Relaxed structures: LiI

A uniaxial stress strained LiI along [1-100]. Positive strain is tensile. The atoms and the rest of the lattice relaxed, so that the only stress is the imposed one.

LiI (P-3m1), relaxed in LDA (GPAW):
{"group": "P-3m1", "cell": {"a": 4.567, "c": 6.582}, "sites": [["I", "2d", "1/3", "2/3", 0.744], ["Li", "2d", "1/3", "2/3", 0.1664]]}

LiI (P-3m1), relaxed in vdW-DF2 (VASP):
{"group": "P-3m1", "cell": {"a": 4.715, "c": 7.181}, "sites": [["I", "2d", "1/3", "2/3", 0.7537], ["Li", "2d", "1/3", "2/3", 0.1616]]}

LiI (P-3m1), relaxed in rev-vdW-DF2 (CP2K):
{"group": "P-3m1", "cell": {"a": 4.641, "c": 7.01}, "sites": [["I", "2d", "1/3", "2/3", 0.75], ["Li", "2d", "1/3", "2/3", 0.1557]]}

LiI (P-3m1), -1% uniaxial strain along [1-100], relaxed in HSE06+D3 (VASP):
{"group": "C2/m", "cell": {"a": 7.903, "b": 4.636, "c": 7.077, "beta": 90.13}, "sites": [["I", "4i", 0.1687, 0.5, 0.2439], ["Li", "4i", 0.1673, 0.5, 0.8463]]}

LiI (P-3m1), -1% uniaxial strain along [1-100], relaxed in rVV10 (our DFT code):
{"group": "C2/m", "cell": {"a": 7.959, "b": 4.67, "c": 6.857, "beta": 90.08}, "sites": [["I", "4i", 0.1685, 0.5, 0.2542], ["Li", "4i", 0.1674, 0.5, 0.8377]]}

LiI (P-3m1), -1% uniaxial strain along [1-100], relaxed in r2SCAN+D3(BJ) (our DFT code):
{"group": "C2/m", "cell": {"a": 7.925, "b": 4.65, "c": 6.91, "beta": 90.08}, "sites": [["I", "4i", 0.1685, 0.5, 0.2498], ["Li", "4i", 0.1674, 0.5, 0.8407]]}

LiI (P-3m1), -1% uniaxial strain along [1-100], relaxed in vdW-DF2 (VASP):
{"group": "C2/m", "cell": {"a": 8.085, "b": 4.742, "c": 7.193, "beta": 90.1}, "sites": [["I", "4i", 0.1686, 0.5, 0.2463], ["Li", "4i", 0.1672, 0.5, 0.8394]]}

LiI (P-3m1), -1% uniaxial strain along [1-100], relaxed in rev-vdW-DF2 (CP2K):
{"group": "C2/m", "cell": {"a": 7.958, "b": 4.666, "c": 7.025, "beta": 90.11}, "sites": [["I", "4i", 0.1684, 0.5, 0.25], ["Li", "4i", 0.1674, 0.5, 0.8454]]}

LiI (P-3m1), -0.5% uniaxial strain along [1-100], relaxed in HSE06+D3 (VASP):
{"group": "C2/m", "cell": {"a": 7.943, "b": 4.622, "c": 7.072, "beta": 90.09}, "sites": [["I", "4i", 0.1678, 0.5, 0.2438], ["Li", "4i", 0.1669, 0.5, 0.8459]]}

LiI (P-3m1), -0.5% uniaxial strain along [1-100], relaxed in rVV10 (our DFT code):
{"group": "C2/m", "cell": {"a": 7.999, "b": 4.655, "c": 6.852, "beta": 90.04}, "sites": [["I", "4i", 0.1676, 0.5, 0.2542], ["Li", "4i", 0.167, 0.5, 0.8372]]}

LiI (P-3m1), -0.5% uniaxial strain along [1-100], relaxed in r2SCAN+D3(BJ) (our DFT code):
{"group": "C2/m", "cell": {"a": 7.965, "b": 4.636, "c": 6.904, "beta": 90.04}, "sites": [["I", "4i", 0.1676, 0.5, 0.2498], ["Li", "4i", 0.167, 0.5, 0.8403]]}

LiI (P-3m1), -0.5% uniaxial strain along [1-100], relaxed in vdW-DF2 (VASP):
{"group": "C2/m", "cell": {"a": 8.126, "b": 4.729, "c": 7.187, "beta": 90.05}, "sites": [["I", "4i", 0.1676, 0.5, 0.2463], ["Li", "4i", 0.1669, 0.5, 0.8389]]}

LiI (P-3m1), -0.5% uniaxial strain along [1-100], relaxed in rev-vdW-DF2 (CP2K):
{"group": "C2/m", "cell": {"a": 7.998, "b": 4.653, "c": 7.018, "beta": 90.06}, "sites": [["I", "4i", 0.1676, 0.5, 0.25], ["Li", "4i", 0.167, 0.5, 0.8449]]}

LiI (P-3m1), +0.5% uniaxial strain along [1-100], relaxed in HSE06+D3 (VASP):
{"group": "C2/m", "cell": {"a": 8.023, "b": 4.595, "c": 7.061, "beta": 90.04}, "sites": [["I", "4i", 0.1658, 0.5, 0.7563], ["Li", "4i", 0.1663, 0.5, 0.1551]]}

LiI (P-3m1), +0.5% uniaxial strain along [1-100], relaxed in rVV10 (our DFT code):
{"group": "C2/m", "cell": {"a": 8.08, "b": 4.628, "c": 6.838, "beta": 90.04}, "sites": [["I", "4i", 0.1658, 0.5, 0.746], ["Li", "4i", 0.1663, 0.5, 0.164]]}

LiI (P-3m1), +0.5% uniaxial strain along [1-100], relaxed in r2SCAN+D3(BJ) (our DFT code):
{"group": "C2/m", "cell": {"a": 8.045, "b": 4.609, "c": 6.89, "beta": 90.03}, "sites": [["I", "4i", 0.1658, 0.5, 0.7503], ["Li", "4i", 0.1663, 0.5, 0.1608]]}

LiI (P-3m1), +0.5% uniaxial strain along [1-100], relaxed in vdW-DF2 (VASP):
{"group": "C2/m", "cell": {"a": 8.207, "b": 4.703, "c": 7.174, "beta": 90.04}, "sites": [["I", "4i", 0.1658, 0.5, 0.7538], ["Li", "4i", 0.1665, 0.5, 0.162]]}

LiI (P-3m1), +0.5% uniaxial strain along [1-100], relaxed in rev-vdW-DF2 (CP2K):
{"group": "C2/m", "cell": {"a": 8.079, "b": 4.63, "c": 6.999, "beta": 90.04}, "sites": [["I", "4i", 0.1659, 0.5, 0.75], ["Li", "4i", 0.1663, 0.5, 0.1566]]}

LiI (P-3m1), +1% uniaxial strain along [1-100], relaxed in HSE06+D3 (VASP):
{"group": "C2/m", "cell": {"a": 8.063, "b": 4.582, "c": 7.053, "beta": 90.09}, "sites": [["I", "4i", 0.1648, 0.5, 0.7563], ["Li", "4i", 0.166, 0.5, 0.1557]]}

LiI (P-3m1), +1% uniaxial strain along [1-100], relaxed in rVV10 (our DFT code):
{"group": "C2/m", "cell": {"a": 8.12, "b": 4.615, "c": 6.831, "beta": 90.07}, "sites": [["I", "4i", 0.1649, 0.5, 0.7461], ["Li", "4i", 0.166, 0.5, 0.1646]]}

LiI (P-3m1), +1% uniaxial strain along [1-100], relaxed in r2SCAN+D3(BJ) (our DFT code):
{"group": "C2/m", "cell": {"a": 8.085, "b": 4.597, "c": 6.881, "beta": 90.07}, "sites": [["I", "4i", 0.165, 0.5, 0.7503], ["Li", "4i", 0.166, 0.5, 0.1615]]}

LiI (P-3m1), +1% uniaxial strain along [1-100], relaxed in LDA (GPAW):
{"group": "C2/m", "cell": {"a": 7.987, "b": 4.544, "c": 6.559, "beta": 90.05}, "sites": [["I", "4i", 0.1651, 0.5, 0.7441], ["Li", "4i", 0.166, 0.5, 0.1683]]}

LiI (P-3m1), +1% uniaxial strain along [1-100], relaxed in vdW-DF2 (VASP):
{"group": "C2/m", "cell": {"a": 8.248, "b": 4.691, "c": 7.165, "beta": 90.11}, "sites": [["I", "4i", 0.1648, 0.5, 0.7538], ["Li", "4i", 0.1663, 0.5, 0.1626]]}

LiI (P-3m1), +1% uniaxial strain along [1-100], relaxed in rev-vdW-DF2 (CP2K):
{"group": "C2/m", "cell": {"a": 8.119, "b": 4.619, "c": 6.988, "beta": 90.08}, "sites": [["I", "4i", 0.1651, 0.5, 0.75], ["Li", "4i", 0.166, 0.5, 0.1574]]}

LiI (P-3m1), +1% uniaxial strain along [1-100], other dimensions held, relaxed in HSE06+D3 (VASP):
{"group": "C2/m", "cell": {"a": 8.063, "b": 4.609, "c": 7.073, "beta": 90.0}, "sites": [["I", "4i", 0.1657, 0.5, 0.2426], ["Li", "4i", 0.1662, 0.5, 0.8441]]}

LiI (P-3m1), +1% uniaxial strain along [1-100], other dimensions held, relaxed in rVV10 (our DFT code):
{"group": "C2/m", "cell": {"a": 8.12, "b": 4.642, "c": 6.845, "beta": 90.0}, "sites": [["I", "4i", 0.1657, 0.5, 0.2532], ["Li", "4i", 0.1662, 0.5, 0.8349]]}

LiI (P-3m1), +1% uniaxial strain along [1-100], other dimensions held, relaxed in r2SCAN+D3(BJ) (our DFT code):
{"group": "C2/m", "cell": {"a": 8.085, "b": 4.622, "c": 6.897, "beta": 90.0}, "sites": [["I", "4i", 0.1657, 0.5, 0.2489], ["Li", "4i", 0.1662, 0.5, 0.8382]]}

LiI (P-3m1), +1% uniaxial strain along [1-100], other dimensions held, relaxed in vdW-DF2 (VASP):
{"group": "C2/m", "cell": {"a": 8.248, "b": 4.715, "c": 7.181, "beta": 90.0}, "sites": [["I", "4i", 0.1656, 0.5, 0.2455], ["Li", "4i", 0.1663, 0.5, 0.8369]]}

LiI (P-3m1), +1% uniaxial strain along [1-100], other dimensions held, relaxed in rev-vdW-DF2 (CP2K):
{"group": "C2/m", "cell": {"a": 8.119, "b": 4.641, "c": 7.009, "beta": 90.0}, "sites": [["I", "4i", 0.1657, 0.5, 0.2491], ["Li", "4i", 0.1662, 0.5, 0.8425]]}
